Computed properties of TiCSi2O8 (C2)

This crystal was derived from GeSiO4 (C2221; itself made from SiO2 by substitution) by replacing 50% of the Ge by C in an ordered pattern, then replacing Ge by Ti.

How was it computed?
The DFT code relaxed the cell in PBE, with the DFT code's soft PAW datasets, plane waves to 420 eV, Gaussian smearing of 0.02 eV. A copy was also relaxed with the machine-learned potential MACE-MPA-0 and r2SCAN.

Computing times, on virtual CPUs of a shared Intel Xeon (Granite Rapids) server
Method | k-points | One run
PBE | 6×6×4 | 82 s on 1 CPU
r2SCAN | 6×6×4 | 71 s on 1 CPU
MACE-MPA-0 | n/a | under 1 s on 1 CPU
One run is the wall time to compute the 12-atom cell from scratch, at fixed geometry with those k-points, plus any analysis of its bands, orbitals and charges, which differs between methods.

The formation energy's elemental references include diamond-cubic C.

Where are the atoms?
The crystal is monoclinic (C2). Its primitive cell in POSCAR format:
TiCSi2O8
1.0
3.3664 -3.3417 -0.0108
3.3664 3.3417 -0.0108
-0.0216 0 6.8491
O Si C Ti
8 2 1 1
Direct
0.2465 0.8493 0.0885
0.7837 0.1495 0.5162
0.1507 0.7535 0.4115
0.3275 0.2491 0.8193
0.8505 0.2163 0.9838
0.2806 0.3976 0.2081
0.7509 0.6725 0.6807
0.6024 0.7194 0.2919
0.816 0.8151 0.468
0.1849 0.184 0.032
0.3157 0.6843 0.25
0.6907 0.3093 0.75

What is known of its stability?
At 0 K, MACE-MPA-0 finds no imaginary vibration in a supercell of 48 atoms.

What does the calculation predict?
Method | Band gap (eV) | Formation energy (eV/atom) | Volume per atom (Å³) | Bulk modulus (GPa)
PBE | 3.84 | −2.283 | 12.84 | n/a
MACE-MPA-0 | n/a | −2.438 | 12.78 | 27
r2SCAN | 4.34 | −2.469 | 11.95 | n/a

In PBE the gap is indirect; the valence edge is mainly O p; the conduction edge is mainly Ti d.